Relaxed structures: Hf5ZrN6

In Hf5ZrN6, every Zr atom was replaced by Ti, Nb or Ta. Each began in the structure of Hf5ZrN6, and the atoms and the lattice relaxed within its symmetry.

Hf5ZrN6 (P2/m), relaxed in vdW-DF-cx (SIESTA):
{"group": "P2/m", "cell": {"a": 5.546, "b": 3.2, "c": 7.848, "beta": 90.01}, "sites": [["Hf", "1b", 0, 0.5, 0], ["Hf", "2m", 0.1678, 0, 0.3343], ["Hf", "2n", 0.3345, 0.5, 0.6686], ["N", "1f", 0, 0.5, 0.5], ["N", "1g", 0.5, 0, 0.5], ["N", "2m", 0.1616, 0, 0.8308], ["N", "2n", 0.328, 0.5, 0.1711], ["Zr", "1d", 0.5, 0, 0]]}

Hf5TiN6 (P2/m), relaxed in r2SCAN (VASP):
{"group": "P2/m", "cell": {"a": 5.484, "b": 3.168, "c": 7.746, "beta": 90.06}, "sites": [["Hf", "1b", 0, 0.5, 0], ["Hf", "2m", 0.1699, 0, 0.6679], ["Hf", "2n", 0.3365, 0.5, 0.3271], ["N", "1f", 0, 0.5, 0.5], ["N", "1g", 0.5, 0, 0.5], ["N", "2m", 0.1665, 0, 0.1651], ["N", "2n", 0.3334, 0.5, 0.8365], ["Ti", "1d", 0.5, 0, 0]]}

Hf5TiN6 (P2/m), relaxed in vdW-DF-cx (SIESTA):
{"group": "P2/m", "cell": {"a": 5.487, "b": 3.17, "c": 7.755, "beta": 90.05}, "sites": [["Hf", "1b", 0, 0.5, 0], ["Hf", "2m", 0.1691, 0, 0.6688], ["Hf", "2n", 0.3361, 0.5, 0.3279], ["N", "1f", 0, 0.5, 0.5], ["N", "1g", 0.5, 0, 0.5], ["N", "2m", 0.1693, 0, 0.1639], ["N", "2n", 0.336, 0.5, 0.8384], ["Ti", "1d", 0.5, 0, 0]]}

Hf5NbN6 (P2/m), relaxed in r2SCAN (VASP):
{"group": "P2/m", "cell": {"a": 5.554, "b": 3.182, "c": 7.764, "beta": 90.2}, "sites": [["Hf", "1b", 0, 0.5, 0], ["Hf", "2m", 0.1706, 0, 0.3363], ["Hf", "2n", 0.3395, 0.5, 0.6781], ["N", "1f", 0, 0.5, 0.5], ["N", "1g", 0.5, 0, 0.5], ["N", "2m", 0.1534, 0, 0.8303], ["N", "2n", 0.3193, 0.5, 0.1725], ["Nb", "1d", 0.5, 0, 0]]}

Hf5NbN6 (P2/m), relaxed in vdW-DF-cx (SIESTA):
{"group": "P2/m", "cell": {"a": 5.531, "b": 3.182, "c": 7.782, "beta": 90.06}, "sites": [["Hf", "1b", 0, 0.5, 0], ["Hf", "2m", 0.1698, 0, 0.3343], ["Hf", "2n", 0.3377, 0.5, 0.6747], ["N", "1f", 0, 0.5, 0.5], ["N", "1g", 0.5, 0, 0.5], ["N", "2m", 0.1595, 0, 0.8322], ["N", "2n", 0.3262, 0.5, 0.1683], ["Nb", "1d", 0.5, 0, 0]]}

Hf5TaN6 (P2/m), relaxed in r2SCAN (VASP):
{"group": "P2/m", "cell": {"a": 5.519, "b": 3.174, "c": 7.767, "beta": 90.05}, "sites": [["Hf", "1b", 0, 0.5, 0], ["Hf", "2m", 0.1701, 0, 0.3341], ["Hf", "2n", 0.3379, 0.5, 0.6738], ["N", "1f", 0, 0.5, 0.5], ["N", "1g", 0.5, 0, 0.5], ["N", "2m", 0.1609, 0, 0.8328], ["N", "2n", 0.3276, 0.5, 0.1662], ["Ta", "1d", 0.5, 0, 0]]}

Hf5TaN6 (P2/m), relaxed in vdW-DF-cx (SIESTA):
{"group": "P2/m", "cell": {"a": 5.515, "b": 3.179, "c": 7.79, "beta": 90.0}, "sites": [["Hf", "1b", 0, 0.5, 0], ["Hf", "2m", 0.1687, 0, 0.3329], ["Hf", "2n", 0.3368, 0.5, 0.6715], ["N", "1f", 0, 0.5, 0.5], ["N", "1g", 0.5, 0, 0.5], ["N", "2m", 0.1649, 0, 0.8341], ["N", "2n", 0.3316, 0.5, 0.1643], ["Ta", "1d", 0.5, 0, 0]]}
